Crystal record: Mg3FeF8 (Cmmm)

The starting structure is that of MgF2 (P4_2/mnm), with 1/4 of the Mg replaced by Fe in one ordered arrangement.

How was it computed?
PBEsol: plane-wave DFT (GPAW), gave the structure
HSE06: hybrid DFT (VASP), at the PBEsol geometry
PBEsol+U: plane-wave DFT (VASP; U = 4.3 eV on Fe d), at the PBEsol geometry
MACE-MPA-0: machine-learned potential, relaxed for itself

Computing times, on virtual CPUs of a shared server
Method | k-points | One run
PBEsol (GPAW) | 5×5×4 | 2.3 min on 4 CPUs
PBEsol+U (VASP) | 5×5×4 | not given
TPSS (Quantum ESPRESSO) | 5×5×4 | not given
HSE06 (VASP) | 3×3×2 | not given
MACE-MPA-0 | n/a | under 1 s on 1 CPU
One run is the wall time to compute the 12-atom cell from scratch, at fixed geometry with those k-points, plus any analysis of its bands, orbitals and charges, which differs between methods.

The spins were started parallel, and another order may lie lower.

Where are the atoms?
data_Mg3FeF8
_symmetry_space_group_name_H-M 'Cmmm'
_symmetry_Int_Tables_number 65
_cell_length_a 6.581
_cell_length_b 6.598
_cell_length_c 6.24
_cell_angle_alpha 90
_cell_angle_beta 90
_cell_angle_gamma 90
loop_
_atom_site_label
_atom_site_fract_x
_atom_site_fract_y
_atom_site_fract_z
F1 0 0.2999 0.2396
F2 0.1968 0 0
F3 0.1931 0 0.5
Mg1 0 0.5 0
Mg2 0 0 0.2459
Fe1 0 0.5 0.5

Mg has 6 F at 1.98 to 2.03 Å; Fe has 6 F at 2.02 to 2.09 Å.

What is known of its stability?
At 0 K, PBEsol finds no imaginary vibration at the zone centre.

What does the calculation predict?
Property | Method and value
Band gap (eV) | PBEsol gives 0.21, HSE06 gives 4.40, PBEsol+U gives 3.60
Formation energy (eV/atom) | PBEsol gives −3.084
Spin moment per atom (μB) | PBEsol gives 0.33, HSE06 gives 0.33, PBEsol+U gives 0.33
Volume per atom (Å³) | PBEsol gives 11.29, MACE-MPA-0 gives 11.82
Bulk modulus (GPa) | PBEsol gives 103, MACE-MPA-0 gives 87
Harmonic-mean electron mass (m_e) | PBEsol+U gives 0.522

The PBEsol gap is so narrow that the bands may be crossed or inverted.